Relaxed structures: In2AlGaSe4

In In2AlGaSe4, every Se atom was replaced by S or Te. Each began in the structure of In2AlGaSe4, and the atoms and the lattice relaxed within its symmetry.

In2AlGaSe4 (P1), relaxed in PBEsol (GPAW):
8
Lattice="1.4128 -6.014 -0.0006 1.5203 3.4489 5.0041 -6.8186 0.0088 -0.0021" pbc="T T T"
Se -6.106 -1.377 0.806
In -2.201 -0.576 1.005
Se -2.978 -3.864 1.728
Al -5.027 -2.806 2.422
Ga 1.145 0.259 2.59
Se -0.918 1.356 3.275
In -1.686 -2.01 3.977
Se 2.23 -1.207 4.203

In2AlGaS4 (P1), relaxed in PBEsol (GPAW):
8
Lattice="1.3586 -5.7827 -0.02 1.4486 3.3305 4.8034 -6.7285 -0.0322 0.0956" pbc="T T T"
S -6.04 -1.331 0.911
In -2.118 -0.54 0.97
S -3.098 -3.747 1.754
Al 1.703 -2.698 2.286
Ga 1.108 0.261 2.513
S -0.838 1.331 3.127
In -1.804 -1.989 3.884
S 2.131 -1.191 3.976

In2AlGaTe4 (Cm), relaxed in PBEsol (GPAW):
{"group": "Cm", "cell": {"a": 6.82, "b": 12.103, "c": 6.605, "beta": 120.96}, "sites": [["Al", "2a", 0.4853, 0, 0.7367], ["Ga", "2a", 0.0151, 0.5, 0.2635], ["In", "4b", 0.499, 0.2813, 0.9992], ["Te", "2a", 0.1501, 0, 0.8274], ["Te", "2a", 0.3502, 0.5, 0.1712], ["Te", "4b", 0.0006, 0.3275, 0.5014]]}

In2AlGaS4 (P1), held on the lattice of In2AlGaSe4, relaxed in PBEsol (GPAW):
8
Lattice="1.4123 -6.014 -0.0004 1.5206 3.4489 5.0041 -6.8185 0.0083 -0.0021" pbc="T T T"
In -2.084 -0.678 0.866
S -6.055 -1.317 0.958
S -3.123 -3.871 1.789
Al -5.035 -2.792 2.407
Ga -5.653 0.29 2.628
S -0.759 1.417 3.255
In -1.832 -2.019 4.026
S 2.18 -1.249 4.076
